Relaxed structures: W2Mo2S7Se

One point defect at a time was put into W2Mo2S7Se: S vacancy (site 2 of 7); Mo vacancy (site 1 of 2); W vacancy (next to 3 S and 3 Se). The perfect cell has 36 atoms. Its lattice was held, and the atoms relaxed.

A neutral S vacancy (site 2 of 7) in W2Mo2S7Se (P3m1), 36-atom cell, relaxed in r2SCAN+D3(BJ) (VASP):
{"group": "P31m", "cell": {"a": 5.516, "c": 24.886}, "sites": [["Mo", "1a", 0, 0, 0.3731], ["Mo", "2b", "1/3", "2/3", 0.3731], ["Mo", "3c", 0, 0.6657, 0.1254], ["S", "1a", 0, 0, 0.1851], ["S", "1a", 0, 0, 0.5585], ["S", "2b", "1/3", "2/3", 0.0632], ["S", "2b", "1/3", "2/3", 0.188], ["S", "2b", "1/3", "2/3", 0.5585], ["S", "3c", 0, 0.6666, 0.4353], ["S", "3c", 0, 0.6666, 0.8163], ["S", "3c", 0, 0.6669, 0.3108], ["S", "3c", 0, 0.667, 0.9414], ["Se", "1a", 0, 0, 0.6896], ["Se", "2b", "1/3", "2/3", 0.6896], ["W", "1a", 0, 0, 0.8788], ["W", "2b", "1/3", "2/3", 0.8789], ["W", "3c", 0, 0.6667, 0.6206]]}

A neutral S vacancy (site 2 of 7) in W2Mo2S7Se (P3m1), 36-atom cell, relaxed in rev-vdW-DF2 (VASP):
{"group": "P31m", "cell": {"a": 5.516, "c": 24.896}, "sites": [["Mo", "1a", 0, 0, 0.3731], ["Mo", "2b", "1/3", "2/3", 0.373], ["Mo", "3c", 0, 0.6656, 0.1255], ["S", "1a", 0, 0, 0.186], ["S", "1a", 0, 0, 0.5577], ["S", "2b", "1/3", "2/3", 0.0627], ["S", "2b", "1/3", "2/3", 0.1886], ["S", "2b", "1/3", "2/3", 0.5577], ["S", "3c", 0, 0.6666, 0.4358], ["S", "3c", 0, 0.6666, 0.8156], ["S", "3c", 0, 0.6669, 0.3102], ["S", "3c", 0, 0.667, 0.9419], ["Se", "1a", 0, 0, 0.6904], ["Se", "2b", "1/3", "2/3", 0.6904], ["W", "1a", 0, 0, 0.8787], ["W", "2b", "1/3", "2/3", 0.8788], ["W", "3c", 0, 0.6667, 0.6204]]}

A neutral Mo vacancy (site 1 of 2) in W2Mo2S7Se (P3m1), 36-atom cell, spin-polarized, relaxed in r2SCAN+D3(BJ) (VASP):
{"group": "P31m", "cell": {"a": 5.516, "c": 24.886}, "sites": [["Mo", "2b", "1/3", "2/3", 0.1263], ["Mo", "3c", 0, 0.3335, 0.3725], ["S", "1a", 0, 0, 0.3103], ["S", "1a", 0, 0, 0.4347], ["S", "1a", 0, 0, 0.8167], ["S", "1a", 0, 0, 0.9417], ["S", "2b", "1/3", "2/3", 0.3103], ["S", "2b", "1/3", "2/3", 0.4347], ["S", "2b", "1/3", "2/3", 0.8166], ["S", "2b", "1/3", "2/3", 0.9417], ["S", "3c", 0, 0.3333, 0.5577], ["S", "3c", 0, 0.3498, 0.0643], ["S", "3c", 0, 0.3501, 0.1883], ["Se", "3c", 0, 0.3333, 0.6888], ["W", "1a", 0, 0, 0.6197], ["W", "2b", "1/3", "2/3", 0.6197], ["W", "3c", 0, 0.3335, 0.8792]]}

A neutral Mo vacancy (site 1 of 2) in W2Mo2S7Se (P3m1), 36-atom cell, spin-polarized, relaxed in rev-vdW-DF2 (VASP):
{"group": "P31m", "cell": {"a": 5.516, "c": 24.896}, "sites": [["Mo", "2b", "1/3", "2/3", 0.1266], ["Mo", "3c", 0, 0.3336, 0.3722], ["S", "1a", 0, 0, 0.3094], ["S", "1a", 0, 0, 0.4349], ["S", "1a", 0, 0, 0.8163], ["S", "1a", 0, 0, 0.9426], ["S", "2b", "1/3", "2/3", 0.3094], ["S", "2b", "1/3", "2/3", 0.4349], ["S", "2b", "1/3", "2/3", 0.8162], ["S", "2b", "1/3", "2/3", 0.9427], ["S", "3c", 0, 0.3333, 0.5568], ["S", "3c", 0, 0.3454, 0.1889], ["S", "3c", 0, 0.3457, 0.0641], ["Se", "3c", 0, 0.3333, 0.6895], ["W", "1a", 0, 0, 0.6195], ["W", "2b", "1/3", "2/3", 0.6195], ["W", "3c", 0, 0.3336, 0.8795]]}

A neutral W vacancy (next to 3 S and 3 Se) in W2Mo2S7Se (P3m1), 36-atom cell, relaxed in r2SCAN+D3(BJ) (VASP):
{"group": "P31m", "cell": {"a": 5.516, "c": 24.886}, "sites": [["Mo", "1a", 0, 0, 0.1267], ["Mo", "2b", "1/3", "2/3", 0.1267], ["Mo", "3c", 0, 0.3336, 0.3746], ["S", "1a", 0, 0, 0.3124], ["S", "1a", 0, 0, 0.4367], ["S", "1a", 0, 0, 0.816], ["S", "1a", 0, 0, 0.9411], ["S", "2b", "1/3", "2/3", 0.3123], ["S", "2b", "1/3", "2/3", 0.4369], ["S", "2b", "1/3", "2/3", 0.8161], ["S", "2b", "1/3", "2/3", 0.9411], ["S", "3c", 0, 0.3333, 0.0645], ["S", "3c", 0, 0.3333, 0.1889], ["S", "3c", 0, 0.3391, 0.5574], ["Se", "3c", 0, 0.3304, 0.6861], ["W", "2b", "1/3", "2/3", 0.6151], ["W", "3c", 0, 0.3336, 0.8786]]}

A neutral W vacancy (next to 3 S and 3 Se) in W2Mo2S7Se (P3m1), 36-atom cell, relaxed in rev-vdW-DF2 (VASP):
{"group": "P31m", "cell": {"a": 5.516, "c": 24.896}, "sites": [["Mo", "1a", 0, 0, 0.1267], ["Mo", "2b", "1/3", "2/3", 0.1267], ["Mo", "3c", 0, 0.3337, 0.3747], ["S", "1a", 0, 0, 0.312], ["S", "1a", 0, 0, 0.4374], ["S", "1a", 0, 0, 0.8154], ["S", "1a", 0, 0, 0.9417], ["S", "2b", "1/3", "2/3", 0.3119], ["S", "2b", "1/3", "2/3", 0.4376], ["S", "2b", "1/3", "2/3", 0.8154], ["S", "2b", "1/3", "2/3", 0.9418], ["S", "3c", 0, 0.3333, 0.0639], ["S", "3c", 0, 0.3333, 0.1895], ["S", "3c", 0, 0.3352, 0.5567], ["Se", "3c", 0, 0.327, 0.6866], ["W", "2b", "1/3", "2/3", 0.6147], ["W", "3c", 0, 0.3336, 0.8786]]}
